Relaxed structures: CdZn3S4

Films of CdZn3S4 with (11-20) faces were cut to different thicknesses. Each has the bulk's composition, and bare surfaces. Indices refer to the conventional cell of the ordered crystal (R3m). The in-plane lattice was held at the bulk's, and all atoms relaxed.

CdZn3S4 (R3m), relaxed in HSE06:
{"group": "R3m", "cell": {"a": 3.907, "c": 38.646}, "sites": [["Cd", "3a", 0, 0, 0.5822], ["S", "3a", 0, 0, 0.1028], ["S", "3a", 0, 0, 0.3557], ["S", "3a", 0, 0, 0.5166], ["S", "3a", 0, 0, 0.9426], ["Zn", "3a", 0, 0, 0.0032], ["Zn", "3a", 0, 0, 0.1636], ["Zn", "3a", 0, 0, 0.4166]]}

CdZn3S4 (R3m), relaxed in r2SCAN+D3(BJ):
{"group": "R3m", "cell": {"a": 3.858, "c": 38.379}, "sites": [["Cd", "3a", 0, 0, 0.5818], ["S", "3a", 0, 0, 0.1028], ["S", "3a", 0, 0, 0.356], ["S", "3a", 0, 0, 0.5163], ["S", "3a", 0, 0, 0.9432], ["Zn", "3a", 0, 0, 0.0034], ["Zn", "3a", 0, 0, 0.1633], ["Zn", "3a", 0, 0, 0.4165]]}

The (11-20) surface of CdZn3S4 (R3m), 3.9 Å film, relaxed in HSE06:
16
Lattice="13.0778 -0.0079 0 -1.1632 6.6664 0 0 0 14.9271" pbc="T T F"
S 10.393 2.869 6.155
S 7.362 0.028 6.404
S 3.471 4.049 6.456
S -0.035 5.595 6.462
Zn 12.397 3.481 7.022
Cd 9.608 0.752 7.13
Zn 2.117 5.726 7.147
Zn 5.515 4.685 7.207
Zn 6.096 1.351 7.72
Zn 2.699 2.393 7.78
Cd 9.026 4.085 7.797
Zn 12.979 0.148 7.905
S 4.053 0.716 8.471
S 0.546 2.262 8.465
S 6.78 3.362 8.523
S 9.811 6.203 8.772

The (11-20) surface of CdZn3S4 (R3m), 3.9 Å film, relaxed in PBEsol:
16
Lattice="12.9456 0 0 -1.1475 6.5763 0 0 0 14.9271" pbc="T T F"
S 10.301 2.826 6.137
S 7.287 0.033 6.398
S 3.437 4.013 6.45
S -0.031 5.515 6.453
Zn 12.269 3.434 7.04
Cd 9.513 0.743 7.159
Zn 5.461 4.623 7.216
Zn 2.092 5.666 7.162
Zn 6.035 1.335 7.712
Zn 2.666 2.378 7.765
Cd 8.939 4.031 7.768
Zn 12.843 0.146 7.887
S 4.01 0.725 8.478
S 0.543 2.227 8.474
S 6.714 3.321 8.529
S 9.727 6.115 8.791

The (11-20) surface of CdZn3S4 (R3m), 3.9 Å film, relaxed in r2SCAN:
16
Lattice="13.0431 0.0018 0 -1.1552 6.6207 0 0 0 14.9271" pbc="T T F"
S 10.385 2.855 6.135
S 7.341 0.023 6.412
S 3.462 4.032 6.462
S -0.031 5.562 6.467
Zn 12.364 3.47 7.025
Cd 9.585 0.756 7.151
Zn 5.497 4.648 7.214
Zn 2.108 5.695 7.155
Zn 6.075 1.338 7.713
Zn 2.686 2.385 7.772
Cd 9.007 4.066 7.776
Zn 12.942 0.159 7.902
S 4.039 0.722 8.465
S 0.547 2.252 8.46
S 6.763 3.334 8.516
S 9.808 6.165 8.792

The (11-20) surface of CdZn3S4 (R3m), 5.8 Å film, relaxed in HSE06:
24
Lattice="13.0778 -0.0079 0 -1.1632 6.6664 0 0 0 16.8542" pbc="T T F"
S 10.265 3.034 6.199
S 7.206 0.12 6.406
S 3.435 3.886 6.438
S -0.083 5.714 6.437
Cd 9.572 0.733 6.676
Zn 12.368 3.553 6.833
Zn 5.513 4.65 6.893
Zn 2.125 5.677 6.874
S 3.99 0.62 8.427
Zn 6.345 0.99 8.427
S 0.506 2.358 8.427
Zn 2.889 2.757 8.427
S 6.727 3.376 8.427
Cd 9.269 3.81 8.427
S 9.798 6.275 8.427
Zn -0.923 6.65 8.427
Zn 12.368 3.553 10.021
Zn 5.513 4.65 9.961
Zn 2.125 5.677 9.98
Cd 9.572 0.733 10.178
S 7.206 0.12 10.448
S 3.435 3.886 10.417
S -0.083 5.714 10.417
S 10.265 3.034 10.655

The (11-20) surface of CdZn3S4 (R3m), 5.8 Å film, relaxed in PBEsol:
24
Lattice="12.9456 0 0 -1.1475 6.5763 0 0 0 16.8542" pbc="T T F"
S 10.168 3.013 6.195
S 7.112 0.137 6.41
S 3.409 3.826 6.449
S -0.076 5.637 6.448
Cd 9.456 0.744 6.731
Zn 12.238 3.511 6.882
Zn 5.454 4.605 6.946
Zn 2.105 5.586 6.925
S 3.953 0.629 8.427
Zn 6.283 0.972 8.427
S 0.516 2.308 8.427
Zn 2.86 2.734 8.427
S 6.677 3.325 8.427
Cd 9.199 3.742 8.427
S 9.722 6.19 8.427
Zn -0.898 6.541 8.427
Zn 5.454 4.605 9.908
Zn 2.105 5.586 9.929
Zn 12.238 3.511 9.972
Cd 9.456 0.744 10.123
S 7.112 0.137 10.444
S 3.409 3.826 10.405
S -0.076 5.637 10.406
S 10.168 3.013 10.659

The (11-20) surface of CdZn3S4 (R3m), 5.8 Å film, relaxed in r2SCAN:
24
Lattice="13.0431 0.0018 0 -1.1552 6.6207 0 0 0 16.8542" pbc="T T F"
S 10.255 3.03 6.188
S 7.171 0.124 6.412
S 3.429 3.86 6.448
S -0.071 5.678 6.447
Cd 9.537 0.738 6.693
Zn 12.335 3.544 6.857
Zn 5.49 4.626 6.924
Zn 2.122 5.633 6.904
S 3.981 0.627 8.427
Zn 6.324 0.983 8.427
S 0.511 2.338 8.427
Zn 2.876 2.743 8.427
S 6.714 3.351 8.427
Cd 9.261 3.775 8.427
S 9.796 6.24 8.427
Zn -0.91 6.601 8.427
Zn 5.49 4.626 9.93
Zn 12.335 3.544 9.997
Zn 2.122 5.633 9.95
Cd 9.537 0.738 10.161
S 7.171 0.124 10.442
S 3.429 3.86 10.406
S -0.071 5.678 10.407
S 10.255 3.03 10.666

The (11-20) surface of CdZn3S4 (R3m), 7.7 Å film, relaxed in HSE06:
32
Lattice="13.0778 -0.0079 0 -1.1632 6.6664 0 0 0 18.7813" pbc="T T F"
S 10.303 2.995 6.07
S 7.201 0.117 6.38
S 3.419 3.947 6.432
S -0.094 5.687 6.45
Cd 9.551 0.76 6.739
Zn 12.347 3.533 6.88
Zn 5.474 4.687 7.009
Zn 2.092 5.69 6.99
Cd 9.206 3.844 8.169
Zn 6.313 1.051 8.305
Zn 2.841 2.742 8.315
Zn -1 6.657 8.343
S 0.495 2.342 8.429
S 3.978 0.652 8.468
S 6.702 3.401 8.473
S 9.747 6.278 8.464
S 7.284 0.067 10.308
S 10.329 2.945 10.317
S 3.396 3.985 10.313
Zn -0.419 3.324 10.438
S -0.087 5.676 10.352
Zn 5.732 4.384 10.476
Zn 2.259 6.075 10.466
Cd 9.788 0.511 10.613
Zn 6.056 1.354 11.773
Zn 2.673 2.357 11.792
Zn 12.929 0.2 11.902
Cd 8.969 4.093 12.042
S 4.001 0.613 12.35
S 0.488 2.354 12.331
S 6.62 3.45 12.402
S 9.721 6.328 12.711

The (11-20) surface of CdZn3S4 (R3m), 7.7 Å film, relaxed in PBEsol:
32
Lattice="12.9456 0 0 -1.1475 6.5763 0 0 0 18.7813" pbc="T T F"
S 10.21 2.964 6.069
S 7.113 0.132 6.401
S 3.39 3.89 6.458
S -0.09 5.612 6.478
Cd 9.437 0.773 6.816
Zn 12.213 3.493 6.932
Zn 2.069 5.601 7.049
Zn 5.412 4.643 7.068
Cd 9.122 3.783 8.163
Zn 6.253 1.034 8.328
Zn 2.812 2.718 8.337
S 0.499 2.301 8.441
Zn -0.978 6.555 8.365
S 3.941 0.656 8.482
S 6.643 3.355 8.488
S 9.667 6.193 8.491
S 7.217 0.067 10.293
S 10.24 2.905 10.29
S 3.367 3.944 10.299
S -0.075 5.589 10.34
Zn -0.405 3.267 10.416
Zn 2.238 6.007 10.444
Zn 5.679 4.322 10.454
Cd 9.696 0.495 10.619
Zn 5.986 1.355 11.714
Zn 2.643 2.313 11.732
Zn 12.787 0.205 11.849
Cd 8.863 4.061 11.966
S 3.964 0.602 12.323
S 0.484 2.324 12.303
S 6.539 3.42 12.381
S 9.637 6.253 12.712

The (11-20) surface of CdZn3S4 (R3m), 7.7 Å film, relaxed in r2SCAN:
32
Lattice="13.0431 0.0018 0 -1.1552 6.6207 0 0 0 18.7813" pbc="T T F"
S 10.299 2.985 6.055
S 7.168 0.122 6.395
S 3.412 3.922 6.451
S -0.084 5.651 6.472
Cd 9.516 0.769 6.769
Zn 12.314 3.522 6.903
Zn 5.45 4.665 7.041
Zn 2.087 5.647 7.023
Cd 9.188 3.814 8.155
Zn 6.293 1.044 8.318
Zn 2.83 2.73 8.327
S 0.5 2.325 8.432
Zn -0.989 6.609 8.357
S 3.968 0.657 8.474
S 6.685 3.379 8.477
S 9.741 6.242 8.478
S 7.262 0.068 10.304
S 10.319 2.932 10.303
S 3.391 3.967 10.307
S -0.077 5.636 10.35
Zn -0.411 3.299 10.425
Zn 5.715 4.354 10.463
Zn 2.253 6.041 10.454
Cd 9.766 0.503 10.627
Zn 6.028 1.354 11.741
Zn 2.664 2.337 11.758
Zn 12.892 0.212 11.878
Cd 8.939 4.079 12.012
S 3.99 0.612 12.331
S 0.494 2.341 12.31
S 6.591 3.432 12.386
S 9.722 6.295 12.726

The (11-20) surface of CdZn3S4 (R3m), 9.6 Å film, relaxed in HSE06:
40
Lattice="13.0778 -0.0079 0 -1.1632 6.6664 0 0 0 20.7084" pbc="T T F"
S 10.288 3.029 6.054
S 7.157 0.131 6.396
S -0.097 5.699 6.442
S 3.401 3.93 6.457
Cd 9.515 0.781 6.621
Zn 12.34 3.545 6.857
Zn 5.459 4.687 6.982
Zn 2.086 5.692 6.966
Cd 9.214 3.835 8.198
S 9.755 6.28 8.302
S 3.963 0.666 8.44
Zn 6.302 1.037 8.369
S 0.482 2.349 8.418
Zn 2.829 2.76 8.378
S 6.702 3.392 8.43
Zn -0.992 6.662 8.357
S 7.244 0.075 10.354
Cd 9.764 0.497 10.354
S 10.285 2.967 10.354
Zn -0.468 3.335 10.354
S 3.395 3.984 10.354
Zn 5.74 4.386 10.354
S -0.102 5.69 10.354
Zn 2.237 6.074 10.354
S 3.963 0.666 12.269
Zn 6.302 1.037 12.34
S 0.482 2.349 12.29
Zn 2.829 2.76 12.33
S 6.702 3.392 12.278
S 9.755 6.28 12.407
Zn -0.992 6.662 12.352
Cd 9.214 3.835 12.51
Zn 5.459 4.687 13.726
Zn 2.086 5.692 13.743
Zn 12.34 3.545 13.852
Cd 9.515 0.781 14.087
S 7.157 0.131 14.312
S 3.401 3.93 14.251
S -0.097 5.699 14.266
S 10.288 3.029 14.655

The (11-20) surface of CdZn3S4 (R3m), 9.6 Å film, relaxed in PBEsol:
40
Lattice="12.9456 0 0 -1.1475 6.5763 0 0 0 20.7084" pbc="T T F"
S 10.194 3.007 6.07
S 7.063 0.146 6.428
S 3.374 3.872 6.497
S -0.091 5.625 6.481
Cd 9.395 0.8 6.705
Zn 12.206 3.507 6.928
Zn 2.064 5.601 7.041
Zn 5.399 4.64 7.059
Cd 9.131 3.775 8.213
S 9.676 6.199 8.326
Zn 6.236 1.022 8.397
S 0.486 2.309 8.447
Zn 2.799 2.732 8.407
Zn -0.97 6.562 8.386
S 3.924 0.669 8.469
S 6.645 3.344 8.459
S 7.168 0.079 10.354
Cd 9.661 0.484 10.354
S 10.193 2.933 10.354
Zn -0.457 3.284 10.354
S 3.369 3.934 10.354
Zn 5.688 4.33 10.354
S -0.091 5.608 10.354
Zn 2.22 5.993 10.354
S 3.924 0.669 12.239
S 6.645 3.344 12.249
Zn 6.236 1.022 12.311
S 0.486 2.309 12.261
Zn 2.799 2.732 12.301
Zn -0.97 6.562 12.322
S 9.676 6.199 12.382
Cd 9.131 3.775 12.496
Zn 5.399 4.64 13.65
Zn 2.064 5.601 13.667
Zn 12.206 3.507 13.781
Cd 9.395 0.8 14.003
S 3.374 3.872 14.212
S -0.091 5.625 14.227
S 7.063 0.146 14.28
S 10.194 3.007 14.638

The (11-20) surface of CdZn3S4 (R3m), 9.6 Å film, relaxed in r2SCAN:
40
Lattice="13.0431 0.0018 0 -1.1552 6.6207 0 0 0 20.7084" pbc="T T F"
S 10.284 3.025 6.047
S 7.121 0.135 6.417
S 3.395 3.904 6.483
S -0.084 5.664 6.467
Cd 9.477 0.793 6.648
Zn 12.308 3.536 6.89
Zn 5.436 4.663 7.024
Zn 2.083 5.648 7.008
Cd 9.197 3.805 8.195
S 9.751 6.247 8.307
Zn 6.278 1.031 8.384
S 0.486 2.333 8.432
Zn 2.817 2.745 8.394
S 6.686 3.369 8.444
Zn -0.979 6.615 8.371
S 3.953 0.67 8.456
S 7.216 0.076 10.354
Cd 9.733 0.488 10.354
S 10.272 2.956 10.354
Zn -0.463 3.311 10.354
S 3.39 3.961 10.354
Zn 5.723 4.357 10.354
S -0.092 5.652 10.354
Zn 2.233 6.035 10.354
S 3.953 0.67 12.253
Zn 6.278 1.031 12.325
S 0.486 2.333 12.276
Zn 2.817 2.745 12.314
S 6.686 3.369 12.265
Zn -0.979 6.615 12.337
S 9.751 6.247 12.401
Cd 9.197 3.805 12.513
Zn 5.436 4.663 13.684
Zn 2.083 5.648 13.7
Zn 12.308 3.536 13.818
Cd 9.477 0.793 14.06
S 3.395 3.904 14.225
S -0.084 5.664 14.241
S 7.121 0.135 14.291
S 10.284 3.025 14.661

The (11-20) surface of CdZn3S4 (R3m), 9.6 Å film, relaxed in r2SCAN+D3(BJ):
40
Lattice="12.9875 0.005 0 -1.1487 6.5831 0 0 0 20.7084" pbc="T T F"
S 10.237 3.017 6.046
S 7.085 0.138 6.419
S 3.379 3.868 6.483
S -0.085 5.649 6.467
Cd 9.438 0.788 6.654
Zn 12.255 3.527 6.895
Zn 5.413 4.63 7.03
Zn 2.078 5.615 7.012
Cd 9.162 3.781 8.2
S 9.713 6.216 8.314
Zn 0.179 0 8.379
Zn 6.254 1.022 8.391
S 0.483 2.329 8.439
Zn 2.806 2.729 8.402
S 3.938 0.663 8.464
S 6.661 3.349 8.452
S 7.186 0.075 10.354
Cd 9.69 0.483 10.354
S 10.227 2.944 10.354
Zn -0.462 3.297 10.354
S 3.379 3.935 10.354
Zn 5.702 4.329 10.354
S -0.091 5.626 10.354
Zn 2.226 5.998 10.354
S 3.938 0.663 12.245
Zn 0.179 0 12.33
Zn 6.254 1.022 12.317
S 0.483 2.329 12.27
Zn 2.806 2.729 12.306
S 6.661 3.349 12.257
S 9.713 6.216 12.394
Cd 9.162 3.781 12.508
Zn 5.413 4.63 13.679
Zn 2.078 5.615 13.696
Zn 12.255 3.527 13.814
Cd 9.438 0.788 14.054
S 3.379 3.868 14.225
S -0.085 5.649 14.242
S 7.085 0.138 14.289
S 10.237 3.017 14.663
